Relaxed structures: InAl3P4

In InAl3P4, one Al atom in 12 (site 1 of 2) was replaced by Ga, Sn or Hg. All runs used one cell of 32 atoms, in which the atoms and the lattice relaxed.

InAl3P4 (P-4m2), relaxed in r2SCAN+SOC:
{"group": "P-4m2", "cell": {"a": 3.945, "c": 11.172}, "sites": [["Al", "1b", 0.5, 0.5, 0], ["Al", "2e", 0, 0, 0.2408], ["In", "1c", 0.5, 0.5, 0.5], ["P", "2g", 0, 0.5, 0.359], ["P", "2g", 0, 0.5, 0.8796]]}

InAl3P4 (P-4m2), relaxed in HSE06:
{"group": "P-4m2", "cell": {"a": 3.942, "c": 11.171}, "sites": [["Al", "1b", 0.5, 0.5, 0], ["Al", "2e", 0, 0, 0.2408], ["In", "1c", 0.5, 0.5, 0.5], ["P", "2g", 0, 0.5, 0.3593], ["P", "2g", 0, 0.5, 0.8796]]}

Ga substituting for Al (site 1 of 2) in InAl3P4 (P-4m2), 1 in 12, relaxed in r2SCAN:
32
Lattice="0 7.8889 0 7.8866 0 0 3.9433 3.9444 -11.1752" pbc="T T T"
P 5.917 3.944 -9.832
P 9.856 3.944 -9.832
P 5.916 7.889 -9.83
P 9.858 7.889 -9.83
Al 3.943 3.944 -8.488
Al 7.887 3.944 -8.484
Al 3.943 7.889 -8.486
Al 7.887 7.889 -8.483
P 3.943 5.916 -7.166
P 7.887 5.916 -7.163
P 3.943 9.861 -7.166
P 7.887 9.862 -7.163
In 1.974 1.973 -5.587
In 5.913 1.973 -5.587
In 1.974 5.916 -5.587
In 5.913 5.916 -5.587
P 1.972 3.944 -4.012
P 5.915 3.944 -4.012
P 1.972 7.889 -4.012
P 5.915 7.889 -4.012
Ga 3.943 3.944 -2.687
Al 7.887 3.944 -2.687
Al 3.943 7.889 -2.693
Al 7.887 7.889 -2.691
P 3.943 1.971 -1.343
P 7.887 1.972 -1.345
P 3.943 5.917 -1.343
P 7.887 5.917 -1.345
Al 1.972 1.974 0
Al 5.915 1.974 0
Al 1.972 5.915 0
Al 5.915 5.915 0

Ga substituting for Al (site 1 of 2) in InAl3P4 (P-4m2), 1 in 12, relaxed in PBEsol:
32
Lattice="0 7.8759 0 7.8733 0 0 3.9367 3.9379 -11.1311" pbc="T T T"
P 5.907 3.938 -9.793
P 9.839 3.938 -9.793
P 5.906 7.876 -9.789
P 9.841 7.876 -9.789
Al 3.937 3.938 -8.452
Al 7.873 3.938 -8.448
Al 3.937 7.876 -8.449
Al 7.873 7.876 -8.446
P 3.937 5.906 -7.133
P 7.873 5.906 -7.128
P 3.937 9.845 -7.133
P 7.873 9.846 -7.128
In 1.97 1.97 -5.565
In 5.903 1.97 -5.565
In 1.97 5.905 -5.565
In 5.903 5.905 -5.565
P 1.971 3.938 -4
P 5.903 3.938 -4
P 1.969 7.876 -4.002
P 5.904 7.876 -4.002
Ga 3.937 3.938 -2.679
Al 7.873 3.938 -2.68
Al 3.937 7.876 -2.684
Al 7.873 7.876 -2.683
P 3.937 1.971 -1.342
P 7.873 1.969 -1.341
P 3.937 5.905 -1.342
P 7.873 5.907 -1.341
Al 1.969 1.971 -0.001
Al 5.904 1.971 -0.001
Al 1.969 5.905 -0.001
Al 5.904 5.905 -0.001

Ga substituting for Al (site 1 of 2) in InAl3P4 (P-4m2), 1 in 12, relaxed in HSE06:
32
Lattice="0 7.8835 0 7.8816 0 0 3.9408 3.9418 -11.175" pbc="T T T"
P 5.912 3.942 -9.83
P 9.851 3.942 -9.83
P 5.911 7.884 -9.83
P 9.852 7.884 -9.83
Al 3.941 3.942 -8.485
Al 7.882 3.942 -8.484
Al 3.941 7.884 -8.485
Al 7.882 7.884 -8.484
P 3.941 5.913 -7.161
P 7.882 5.913 -7.16
P 3.941 9.854 -7.161
P 7.882 9.854 -7.16
In 1.971 1.971 -5.588
In 5.911 1.971 -5.588
In 1.971 5.913 -5.588
In 5.911 5.913 -5.588
P 1.968 3.942 -4.018
P 5.914 3.942 -4.018
P 1.971 7.884 -4.015
P 5.911 7.884 -4.015
Ga 3.941 3.942 -2.688
Al 7.882 3.942 -2.688
Al 3.941 7.884 -2.692
Al 7.882 7.884 -2.691
P 3.941 1.968 -1.342
P 7.882 1.97 -1.345
P 3.941 5.916 -1.342
P 7.882 5.913 -1.345
Al 1.97 1.971 0.001
Al 5.912 1.971 0.001
Al 1.97 5.912 0.001
Al 5.912 5.912 0.001

Sn substituting for Al (site 1 of 2) in InAl3P4 (P-4m2), 1 in 12, relaxed in r2SCAN:
32
Lattice="0 7.9163 0 7.9815 0 0 3.9907 3.9582 -11.1763" pbc="T T T"
Al 5.957 5.925 -11.147
Al 10.006 5.925 -11.147
Al 5.957 9.908 -11.147
Al 10.006 9.908 -11.147
P 5.969 3.958 -9.798
P 9.994 3.958 -9.798
P 5.97 7.916 -9.835
P 9.993 7.916 -9.835
Al 3.991 3.958 -8.453
Al 7.981 3.958 -8.497
Al 3.991 7.916 -8.477
Al 7.981 7.916 -8.543
P 7.981 5.96 -7.21
P 7.981 9.872 -7.21
P 3.991 5.943 -7.139
P 3.991 9.89 -7.139
In 6.018 5.977 -5.624
In 9.945 5.977 -5.624
In 6.018 9.855 -5.624
In 9.945 9.855 -5.624
P 1.803 3.958 -4.112
P 6.179 3.958 -4.112
P 1.994 7.916 -3.995
P 5.988 7.916 -3.995
Sn 3.991 3.958 -2.778
Al 3.991 7.916 -2.694
Al 7.981 7.916 -2.687
Al 7.981 3.958 -2.633
P 7.981 1.967 -1.329
P 7.981 5.95 -1.329
P 3.991 1.89 -1.247
P 3.991 6.026 -1.247

Sn substituting for Al (site 1 of 2) in InAl3P4 (P-4m2), 1 in 12, relaxed in PBEsol:
32
Lattice="0 7.9003 0 7.9692 0 0 3.9846 3.9501 -11.1251" pbc="T T T"
Al 5.948 5.914 -11.096
Al 9.991 5.914 -11.096
Al 5.948 9.887 -11.096
Al 9.991 9.887 -11.096
P 5.961 3.95 -9.753
P 9.977 3.95 -9.753
P 5.959 7.9 -9.787
P 9.979 7.9 -9.787
Al 7.969 3.95 -8.458
Al 7.969 7.9 -8.504
Al 3.985 3.95 -8.414
Al 3.985 7.9 -8.435
P 7.969 5.948 -7.172
P 7.969 9.853 -7.172
P 3.985 5.93 -7.101
P 3.985 9.87 -7.101
In 6.008 5.966 -5.599
In 9.931 5.966 -5.599
In 6.008 9.835 -5.599
In 9.931 9.835 -5.599
P 1.802 3.95 -4.097
P 6.167 3.95 -4.097
P 1.991 7.9 -3.982
P 5.979 7.9 -3.982
Sn 3.985 3.95 -2.767
Al 3.985 7.9 -2.686
Al 7.969 7.9 -2.68
Al 7.969 3.95 -2.615
P 7.969 1.96 -1.323
P 7.969 5.941 -1.323
P 3.985 1.887 -1.241
P 3.985 6.013 -1.241

Hg substituting for Al (site 1 of 2) in InAl3P4 (P-4m2), 1 in 12, relaxed in r2SCAN:
32
Lattice="0 7.8848 0 7.8865 0 0 3.9432 3.9424 -11.3174" pbc="T T T"
Al 5.896 5.887 -11.295
Al 9.877 5.887 -11.295
Al 5.896 9.883 -11.295
Al 9.877 9.883 -11.295
P 5.9 7.885 -9.978
P 9.873 7.885 -9.978
P 5.881 3.942 -9.905
P 9.892 3.942 -9.905
Al 7.886 7.885 -8.658
Al 7.886 3.942 -8.602
Al 3.943 7.885 -8.6
Al 3.943 3.942 -8.53
P 7.886 5.94 -7.309
P 7.886 9.83 -7.309
P 3.943 5.933 -7.233
P 3.943 9.836 -7.233
In 5.945 5.934 -5.684
In 9.828 5.934 -5.684
In 5.945 9.836 -5.684
In 9.828 9.836 -5.684
P 1.871 3.942 -4.163
P 6.015 3.942 -4.163
P 1.965 7.885 -4.061
P 5.921 7.885 -4.061
Hg 3.943 3.942 -2.7
Al 7.886 3.942 -2.717
Al 3.943 7.885 -2.735
Al 7.886 7.885 -2.722
P 7.886 1.965 -1.364
P 7.886 5.92 -1.364
P 3.943 1.858 -1.257
P 3.943 6.027 -1.257

Hg substituting for Al (site 1 of 2) in InAl3P4 (P-4m2), 1 in 12, relaxed in PBEsol:
32
Lattice="0 7.8654 0 7.8656 0 0 3.9328 3.9327 -11.2789" pbc="T T T"
Al 5.88 5.871 -11.258
Al 9.851 5.871 -11.258
Al 5.88 9.859 -11.258
Al 9.851 9.859 -11.258
P 5.864 3.933 -9.87
P 9.867 3.933 -9.87
P 5.883 7.865 -9.945
P 9.848 7.865 -9.945
Al 7.866 3.933 -8.572
Al 3.933 7.865 -8.568
Al 7.866 7.865 -8.629
Al 3.933 3.933 -8.493
P 7.866 5.925 -7.28
P 7.866 9.806 -7.28
P 3.933 5.92 -7.2
P 3.933 9.811 -7.2
In 5.931 5.917 -5.663
In 9.801 5.917 -5.663
In 5.931 9.814 -5.663
In 9.801 9.814 -5.663
P 1.881 3.933 -4.144
P 5.984 3.933 -4.144
P 1.959 7.865 -4.054
P 5.906 7.865 -4.054
Hg 3.933 3.933 -2.687
Al 7.866 3.933 -2.714
Al 3.933 7.865 -2.728
Al 7.866 7.865 -2.716
P 7.866 1.961 -1.363
P 7.866 5.905 -1.363
P 3.933 1.863 -1.261
P 3.933 6.003 -1.261

Hg substituting for Al (site 1 of 2) in InAl3P4 (P-4m2), 1 in 12, relaxed in r2SCAN+SOC:
32
Lattice="0 7.8809 0 7.8869 0 0 3.9435 3.9405 -11.3097" pbc="T T T"
Al 5.897 5.885 -11.289
Al 9.877 5.885 -11.289
Al 5.897 9.876 -11.289
Al 9.877 9.876 -11.289
P 5.901 7.881 -9.969
P 9.873 7.881 -9.969
P 5.883 3.94 -9.901
P 9.891 3.94 -9.901
Al 7.887 3.94 -8.596
Al 3.943 7.881 -8.593
Al 7.887 7.881 -8.648
Al 3.943 3.94 -8.527
P 7.887 5.935 -7.3
P 7.887 9.827 -7.3
P 3.943 5.929 -7.228
P 3.943 9.833 -7.228
In 5.944 5.928 -5.679
In 9.83 5.928 -5.679
In 5.944 9.833 -5.679
In 9.83 9.833 -5.679
P 1.879 3.94 -4.153
P 6.008 3.94 -4.153
P 1.966 7.881 -4.06
P 5.921 7.881 -4.06
Hg 3.943 3.94 -2.701
Al 7.887 3.94 -2.718
Al 3.943 7.881 -2.734
Al 7.887 7.881 -2.721
P 7.887 1.965 -1.363
P 7.887 5.916 -1.363
P 3.943 1.864 -1.261
P 3.943 6.017 -1.261

Hg substituting for Al (site 1 of 2) in InAl3P4 (P-4m2), 1 in 12, relaxed in HSE06:
32
Lattice="0 7.8688 0 7.8906 0 0 3.9453 3.9344 -11.3155" pbc="T T T"
Al 5.895 5.874 -11.292
Al 9.886 5.874 -11.292
Al 5.895 9.864 -11.292
Al 9.886 9.864 -11.292
P 5.903 7.869 -9.973
P 9.878 7.869 -9.973
P 5.883 3.934 -9.901
P 9.898 3.934 -9.901
Al 7.891 7.869 -8.654
Al 7.891 3.934 -8.601
Al 3.945 7.869 -8.596
Al 3.945 3.934 -8.527
P 7.891 5.926 -7.303
P 7.891 9.811 -7.303
P 3.945 5.921 -7.226
P 3.945 9.817 -7.226
In 5.948 5.918 -5.685
In 9.833 5.918 -5.685
In 5.948 9.819 -5.685
In 9.833 9.819 -5.685
P 1.876 3.934 -4.159
P 6.015 3.934 -4.159
P 1.963 7.869 -4.067
P 5.927 7.869 -4.067
Hg 3.945 3.934 -2.708
Al 7.891 3.934 -2.725
Al 3.945 7.869 -2.749
Al 7.891 7.869 -2.722
P 7.891 1.963 -1.364
P 7.891 5.906 -1.364
P 3.945 1.85 -1.252
P 3.945 6.018 -1.252
